Relaxed structures: TlTaF6

One point defect at a time was put into TlTaF6: F vacancy; F interstitial; Ta interstitial. The perfect cell has 24 atoms. Its lattice was held, and the atoms relaxed.

TlTaF6 (R-3m), relaxed in r2SCAN (VASP):
{"group": "R-3m", "cell": {"a": 7.726, "c": 7.763}, "sites": [["F", "18h", 0.1023, 0.5512, 0.312], ["Ta", "3b", 0, 0, 0.5], ["Tl", "3a", 0, 0, 0]]}

TlTaF6 (R-3m), relaxed in PBEsol (VASP):
{"group": "R-3m", "cell": {"a": 7.753, "c": 7.803}, "sites": [["F", "18h", 0.1029, 0.5514, 0.3111], ["Ta", "3b", 0, 0, 0.5], ["Tl", "3a", 0, 0, 0]]}

A neutral F vacancy in TlTaF6 (R-3m), 24-atom cell, spin-polarized, relaxed in r2SCAN (VASP):
23
Lattice="-3.8631 -6.6911 0 3.8631 -6.6911 0 0 0 7.763" pbc="T T T"
F 1.341 -5.235 0.018
Ta -0.054 -8.89 1.11
F -1.373 -9.709 2.214
F -0.005 -7.339 2.214
F 1.275 -9.657 2.275
Tl -0.158 -4.369 2.642
F -2.46 -6.005 2.775
F 0.108 -1.558 2.775
F 2.045 -5.641 3.505
Ta 3.687 -6.59 3.683
F 0.283 -11.898 4.973
Tl 0.247 -9.064 5.047
F 2.719 -7.678 4.973
F -1.254 -3.737 5.39
F 0.026 -6.077 5.544
F 1.413 -3.676 5.544
Ta 0.04 -4.484 6.593
F -0.007 -10.44 7.741
F 1.312 -8.156 7.741
F -1.382 -8.123 7.738
Tl 3.836 -6.675 7.66
F -1.351 -5.201 7.703
F -0.034 -2.921 7.703

A neutral F interstitial in TlTaF6 (R-3m), 24-atom cell, spin-polarized, relaxed in r2SCAN (VASP):
25
Lattice="-3.8631 -6.6911 0 3.8631 -6.6911 0 0 0 7.763" pbc="T T T"
F -1.371 -7.913 0.175
F 1.371 -7.913 0.175
Tl 0 -0.161 0.43
Ta 0 -8.793 1.23
F -1.345 -9.644 2.264
F 1.345 -9.644 2.264
F 0 -7.312 2.433
F -2.612 -5.993 2.385
F 2.612 -5.993 2.385
F 0 -1.453 2.459
Tl 0 -4.44 2.646
Ta 0 -13.318 3.839
F 0 -11.454 4.19
F -2.292 -7.559 4.349
F 2.292 -7.559 4.349
Tl 0 -8.882 5.111
F -1.338 -3.652 5.369
F 1.338 -3.652 5.369
F 0 -5.96 5.555
F 0 -13.175 5.874
Ta 0 -4.341 6.548
F 0 -2.658 7.519
F 0 -10.224 7.724
F -1.339 -4.994 7.745
F 1.339 -4.994 7.745

A neutral F interstitial in TlTaF6 (R-3m), 24-atom cell, spin-polarized, relaxed in PBEsol (VASP):
25
Lattice="-3.8763 -6.7139 0 3.8763 -6.7139 0 0 0 7.8027" pbc="T T T"
F -1.381 -7.887 0.199
F 1.381 -7.887 0.199
Tl 0 -0.221 0.461
Ta 0 -8.789 1.22
F -1.336 -9.677 2.235
F 1.336 -9.677 2.235
F -2.631 -6.049 2.421
F 2.631 -6.049 2.421
F 0 -7.331 2.452
F 0 -1.493 2.511
Tl 0 -4.464 2.627
Ta 0 -13.393 3.881
F 0 -11.529 4.233
F -2.301 -7.602 4.391
F 2.301 -7.602 4.391
Tl 0 -8.942 5.099
F -1.338 -3.684 5.377
F 1.338 -3.684 5.377
F 0 -5.995 5.633
F 0 -13.249 5.922
Ta 0 -4.348 6.571
F 0 -2.639 7.505
F 0 -10.162 7.695
F -1.334 -4.955 7.794
F 1.334 -4.955 7.794

A neutral Ta interstitial in TlTaF6 (R-3m), 24-atom cell, spin-polarized, relaxed in r2SCAN (VASP):
25
Lattice="-3.8631 -6.6911 0 3.8631 -6.6911 0 0 0 7.763" pbc="T T T"
Tl 0 -13.236 0.105
F -1.425 -8.117 0.409
F 1.425 -8.117 0.409
Ta 0 -9.054 1.272
Tl 0 -4.819 2.149
F -1.582 -9.951 2.369
F 1.582 -9.951 2.369
F 0 -1.449 2.586
F 0 -7.74 2.69
Ta 0 -11.096 3.143
F -2.193 -5.639 3.417
F 2.193 -5.639 3.417
Ta 0 -0.136 3.956
F -2.489 -7.583 5.06
F 2.489 -7.583 5.06
F 0 -5.914 5.093
F -1.358 -3.607 5.109
F 1.358 -3.607 5.109
F 0 -11.909 5.239
Tl 0 -8.648 5.338
Ta 0 -4.364 6.208
F -1.33 -5.183 7.34
F 1.33 -5.183 7.34
F 0 -2.86 7.377
F 0 -10.296 7.57

A neutral Ta interstitial in TlTaF6 (R-3m), 24-atom cell, spin-polarized, relaxed in PBEsol (VASP):
25
Lattice="-3.8763 -6.7139 0 3.8763 -6.7139 0 0 0 7.8027" pbc="T T T"
Tl 0 -13.192 0.174
F -1.423 -8.128 0.423
F 1.423 -8.128 0.423
Ta 0 -9.074 1.268
Tl 0 -4.854 2.159
F -1.591 -10.007 2.33
F 1.591 -10.007 2.33
F 0 -1.418 2.591
F 0 -7.771 2.696
Ta 0 -11.128 3.068
F -2.223 -5.63 3.4
F 2.223 -5.63 3.4
Ta 0 -0.116 3.972
F -2.489 -7.625 5.011
F 2.489 -7.625 5.011
F 0 -11.96 5.237
F 0 -5.954 5.193
F -1.361 -3.639 5.208
F 1.361 -3.639 5.208
Tl 0 -8.737 5.315
Ta 0 -4.396 6.298
F -1.328 -5.21 7.443
F 1.328 -5.21 7.443
F 0 -2.894 7.467
F 0 -10.29 7.579
